Triclinic Sn3As2Se5S from first principles

This crystal was derived from Sn3As2S6 (P-3) by replacing 83.3% of the S by Se in an ordered pattern.

PBEsol: plane-wave DFT (our DFT code), gave the structure
PET-OMat-S: machine-learned potential, relaxed for itself
r2SCAN: meta-GGA DFT (our DFT code), relaxed for itself

Computing times, on virtual CPUs of a shared AMD EPYC server
Method | k-points | One run
PBEsol (our DFT code) | 5×5×5 | 3.3 min on 1 CPU
r2SCAN (our DFT code) | 5×5×5 | 76 s on 2 CPUs
HSE06 (our DFT code) | 5×5×5 | 2.5 min on 8 CPUs
HSE06 (VASP) | 3×3×3 | not given
PET-OMat-S | n/a | under 1 s on 1 CPU
One run is the wall time to compute the 11-atom cell from scratch, at fixed geometry with those k-points, plus any analysis of its bands, orbitals and charges, which differs between methods.

The formation energy's elemental references include the S8 molecule.

Property | Method and value
Band gap (eV) | PBEsol gives 0.00, r2SCAN gives 0.20
Formation energy (eV/atom) | PBEsol gives −0.228, PET-OMat-S gives −0.254, r2SCAN gives −0.239
Volume per atom (Å³) | PBEsol gives 26.82, PET-OMat-S gives 28.53, r2SCAN gives 28.10
Bulk modulus (GPa) | PET-OMat-S gives 31, r2SCAN gives 27

It has no band gap in PBEsol. The hybrid HISS in our DFT code has no result, as its relaxation didn't settle in 14 steps.

At 0 K, PBEsol finds no imaginary vibration at the zone centre.

data_Sn3As2Se5S
_symmetry_space_group_name_H-M 'P1'
_symmetry_Int_Tables_number 1
_cell_length_a 6.646
_cell_length_b 7.091
_cell_length_c 7.126
_cell_angle_alpha 61.46
_cell_angle_beta 89.3
_cell_angle_gamma 89.73
loop_
_atom_site_label
_atom_site_fract_x
_atom_site_fract_y
_atom_site_fract_z
Se1 0.7367 0.6383 0.0799
Se2 0.2555 0.3684 0.9304
Se3 0.7365 0.2824 0.6516
Se4 0.2687 0.7148 0.3527
Se5 0.7484 0.0614 0.2903
S1 0.2489 0.9316 0.696
As1 0.9312 0.3324 0.3367
As2 0.0686 0.6791 0.6594
Sn1 0.0104 0.999 0.9918
Sn2 0.4193 0.3236 0.3401
Sn3 0.5758 0.6689 0.6711